MgZnSi2As4 (I-4)

This crystal was built from CdSiAs2 (I-42d) by replacing Cd by Zn, then replacing 50% of the Zn by Mg in an ordered pattern.

The geometry is from PBEsol (VASP, 450 eV cutoff) under symmetry constraints. Single-point runs followed with the hybrid HSE06@PBE (GPAW) and r2SCAN (GPAW). Values from the machine-learned potential PET-OMat-S+D3(BJ) follow a separate relaxation.

Computing times, on virtual CPUs of a shared server
Method | k-points | One run
PBEsol (VASP) | 6×6×6 | not given
r2SCAN (GPAW) | 6×6×6 | 3.3 min on 4 CPUs
HSE06@PBE (GPAW) | 4×4×4 | 3.9 min on 2 CPUs
PET-OMat-S+D3(BJ) | n/a | under 1 s on 1 CPU
One run is the wall time to compute the 8-atom cell from scratch, at fixed geometry with those k-points, plus any analysis of its bands, orbitals and charges, which differs between methods.

Tetragonal, I-4 (No. 82), with a = 5.737 Å, c = 10.894 Å
Si 2c (0, 1/2, 1/4), 2b (0, 0, 1/2)
As 8g (0.227, 0.258, 0.3787)
Mg 2d (1/2, 0, 1/4)
Zn 2a (0, 0, 0)

Mg has 4 As at 2.57 Å; Zn has 4 As at 2.47 Å; Si has 4 As at 2.36 to 2.37 Å.

Band gap (eV): PBEsol gives 1.07, HSE06@PBE gives 1.78, r2SCAN gives 1.47
Formation energy (eV/atom): PBEsol gives −0.213, PET-OMat-S+D3(BJ) gives −0.190
Volume per atom (Å³): PBEsol gives 22.41, PET-OMat-S+D3(BJ) gives 22.30
Bulk modulus (GPa): PBEsol gives 69, PET-OMat-S+D3(BJ) gives 69
Harmonic-mean hole mass (m_e): PBEsol gives 0.18
Shear modulus (GPa): PBEsol gives 34, PET-OMat-S+D3(BJ) gives 35
Debye temperature from elasticity (K): PBEsol gives 338, PET-OMat-S+D3(BJ) gives 342

In PBEsol the gap is direct; the valence edge is mainly As p.

At 0 K, PBEsol finds no imaginary vibration at the zone centre. Its PBEsol energy of mixing from ZnSiAs2 and MgSiAs2 in the I-42d structure is +14 meV/atom.